Relaxed structures: ZnSb2O6

Hydrostatic pressure was applied to ZnSb2O6. The atoms and the lattice relaxed at each pressure.

ZnSb2O6 (C2/m), unstable to distortion according to a learned potential, relaxed in HSE06 (VASP):
{"group": "C2/m", "cell": {"a": 9.92, "b": 3.823, "c": 6.585, "beta": 117.63}, "sites": [["O", "4i", 0.0038, 0, 0.6912], ["O", "4i", 0.1482, 0.5, 0.0872], ["O", "4i", 0.1999, 0.5, 0.5645], ["Sb", "4i", 0.178, 0, 0.6286], ["Zn", "2a", 0, 0, 0]]}

ZnSb2O6 (C2/m), at 5 GPa, relaxed in HSE06 (VASP):
{"group": "C2/m", "cell": {"a": 9.81, "b": 3.785, "c": 6.426, "beta": 117.16}, "sites": [["O", "4i", 0.0009, 0, 0.6916], ["O", "4i", 0.1479, 0.5, 0.0755], ["O", "4i", 0.1991, 0.5, 0.5655], ["Sb", "4i", 0.179, 0, 0.6354], ["Zn", "2a", 0, 0, 0]]}

ZnSb2O6 (C2/m), at 5 GPa, relaxed in PBEsol (VASP):
{"group": "C2/m", "cell": {"a": 9.828, "b": 3.799, "c": 6.348, "beta": 117.03}, "sites": [["O", "4i", 0.0013, 0, 0.307], ["O", "4i", 0.1452, 0.5, 0.0625], ["O", "4i", 0.1995, 0.5, 0.5664], ["Sb", "4i", 0.1804, 0, 0.642], ["Zn", "2a", 0, 0, 0]]}

ZnSb2O6 (C2/m), at 5 GPa, relaxed in r2SCAN (VASP):
{"group": "C2/m", "cell": {"a": 9.803, "b": 3.787, "c": 6.364, "beta": 116.93}, "sites": [["O", "4i", 0.0005, 0, 0.3076], ["O", "4i", 0.1471, 0.5, 0.0688], ["O", "4i", 0.199, 0.5, 0.5665], ["Sb", "4i", 0.1796, 0, 0.639], ["Zn", "2a", 0, 0, 0]]}

ZnSb2O6 (C2/m), at 10 GPa, relaxed in HSE06 (VASP):
{"group": "C2/m", "cell": {"a": 9.714, "b": 3.752, "c": 6.305, "beta": 116.84}, "sites": [["O", "4i", 0.0016, 0, 0.3087], ["O", "4i", 0.1474, 0.5, 0.0652], ["O", "4i", 0.1985, 0.5, 0.5662], ["Sb", "4i", 0.1799, 0, 0.6412], ["Zn", "2a", 0, 0, 0]]}

ZnSb2O6 (C2/m), at 10 GPa, relaxed in PBEsol (VASP):
{"group": "C2/m", "cell": {"a": 9.726, "b": 3.757, "c": 6.227, "beta": 116.62}, "sites": [["O", "4i", 0.0044, 0, 0.3083], ["O", "4i", 0.1449, 0.5, 0.051], ["O", "4i", 0.1988, 0.5, 0.5668], ["Sb", "4i", 0.1813, 0, 0.649], ["Zn", "2a", 0, 0, 0]]}

ZnSb2O6 (C2/m), at 10 GPa, relaxed in r2SCAN (VASP):
{"group": "C2/m", "cell": {"a": 9.709, "b": 3.751, "c": 6.255, "beta": 116.64}, "sites": [["O", "4i", 0.003, 0, 0.3083], ["O", "4i", 0.1467, 0.5, 0.059], ["O", "4i", 0.1984, 0.5, 0.5671], ["Sb", "4i", 0.1804, 0, 0.6447], ["Zn", "2a", 0, 0, 0]]}

ZnSb2O6 (C2/m), at 15 GPa, relaxed in HSE06 (VASP):
{"group": "C2/m", "cell": {"a": 9.629, "b": 3.717, "c": 6.204, "beta": 116.56}, "sites": [["O", "4i", 0.0041, 0, 0.3096], ["O", "4i", 0.147, 0.5, 0.0555], ["O", "4i", 0.1982, 0.5, 0.567], ["Sb", "4i", 0.1806, 0, 0.647], ["Zn", "2a", 0, 0, 0]]}

ZnSb2O6 (C2/m), at 15 GPa, relaxed in PBEsol (VASP):
{"group": "C2/m", "cell": {"a": 9.637, "b": 3.716, "c": 6.126, "beta": 116.24}, "sites": [["O", "4i", 0.0074, 0, 0.3099], ["O", "4i", 0.1445, 0.5, 0.0407], ["O", "4i", 0.1983, 0.5, 0.5672], ["Sb", "4i", 0.182, 0, 0.6555], ["Zn", "2a", 0, 0, 0]]}

ZnSb2O6 (C2/m), at 15 GPa, relaxed in r2SCAN (VASP):
{"group": "C2/m", "cell": {"a": 9.622, "b": 3.716, "c": 6.163, "beta": 116.35}, "sites": [["O", "4i", 0.0055, 0, 0.3094], ["O", "4i", 0.1462, 0.5, 0.0501], ["O", "4i", 0.198, 0.5, 0.5677], ["Sb", "4i", 0.1811, 0, 0.6501], ["Zn", "2a", 0, 0, 0]]}

ZnSb2O6 (C2/m), at 20 GPa, relaxed in HSE06 (VASP):
{"group": "C2/m", "cell": {"a": 9.55, "b": 3.686, "c": 6.118, "beta": 116.28}, "sites": [["O", "4i", 0.0064, 0, 0.3107], ["O", "4i", 0.1465, 0.5, 0.0468], ["O", "4i", 0.1978, 0.5, 0.5676], ["Sb", "4i", 0.1814, 0, 0.6523], ["Zn", "2a", 0, 0, 0]]}

ZnSb2O6 (C2/m), at 20 GPa, relaxed in PBEsol (VASP):
{"group": "C2/m", "cell": {"a": 9.562, "b": 3.677, "c": 6.038, "beta": 115.89}, "sites": [["O", "4i", 0.0102, 0, 0.3118], ["O", "4i", 0.144, 0.5, 0.0312], ["O", "4i", 0.1981, 0.5, 0.5679], ["Sb", "4i", 0.1825, 0, 0.6617], ["Zn", "2a", 0, 0, 0]]}

ZnSb2O6 (C2/m), at 20 GPa, relaxed in r2SCAN (VASP):
{"group": "C2/m", "cell": {"a": 9.545, "b": 3.684, "c": 6.085, "beta": 116.1}, "sites": [["O", "4i", 0.0077, 0, 0.3107], ["O", "4i", 0.1457, 0.5, 0.042], ["O", "4i", 0.1977, 0.5, 0.5682], ["Sb", "4i", 0.1817, 0, 0.655], ["Zn", "2a", 0, 0, 0]]}
